Fe6CoPd5 (P4/mmm)

This crystal was modelled from Fe6CoNi5 (P4/mmm; itself made from NiFe by substitution) by replacing Ni by Pd.

PBEsol: plane-wave DFT (Quantum ESPRESSO), gave the structure
MACE-MPA-0: machine-learned potential, relaxed for itself
LDA: plane-wave DFT (VASP), at the PBEsol geometry

Computing times, on virtual CPUs of a shared server
Method | k-points | One run
PBEsol (Quantum ESPRESSO) | 9×9×3 | 6.2 min on 16 CPUs
LDA (VASP) | 9×9×3 | not given
MACE-MPA-0 | n/a | under 1 s on 1 CPU
One run is the wall time to compute the 12-atom cell from scratch, at fixed geometry with those k-points, plus any analysis of its bands, orbitals and charges, which differs between methods.

The density of states is a broadened average over interpolated bands, and can be 20% or more from the value at the Fermi level itself. The spins were started parallel, and another order may lie lower.

data_Fe6CoPd5
_symmetry_space_group_name_H-M 'P4/mmm'
_symmetry_Int_Tables_number 123
_cell_length_a 3.753
_cell_length_b 3.753
_cell_length_c 10.934
_cell_angle_alpha 90
_cell_angle_beta 90
_cell_angle_gamma 90
loop_
_atom_site_label
_atom_site_fract_x
_atom_site_fract_y
_atom_site_fract_z
Fe1 0 0.5 0.3412
Fe2 0 0.5 0
Co1 0 0 0.5
Pd1 0.5 0.5 0.5
Pd2 0.5 0.5 0.1708
Pd3 0 0 0.1699

Property | PBEsol | MACE-MPA-0 | LDA
Formation energy (eV/atom) | −0.020 | −0.023 | n/a
Spin moment per atom (μB) | 1.69 | n/a | 1.67
Volume per atom (Å³) | 12.83 | 13.63 | n/a
Bulk modulus (GPa) | n/a | 169 | n/a
Density of states within 0.4 eV of E_F (states/eV per atom) | 0.77 | n/a | 0.89

It has no band gap in PBEsol, and the states at the Fermi level are mainly Fe d.

At 0 K, MACE-MPA-0 finds no imaginary vibration in a supercell of 48 atoms.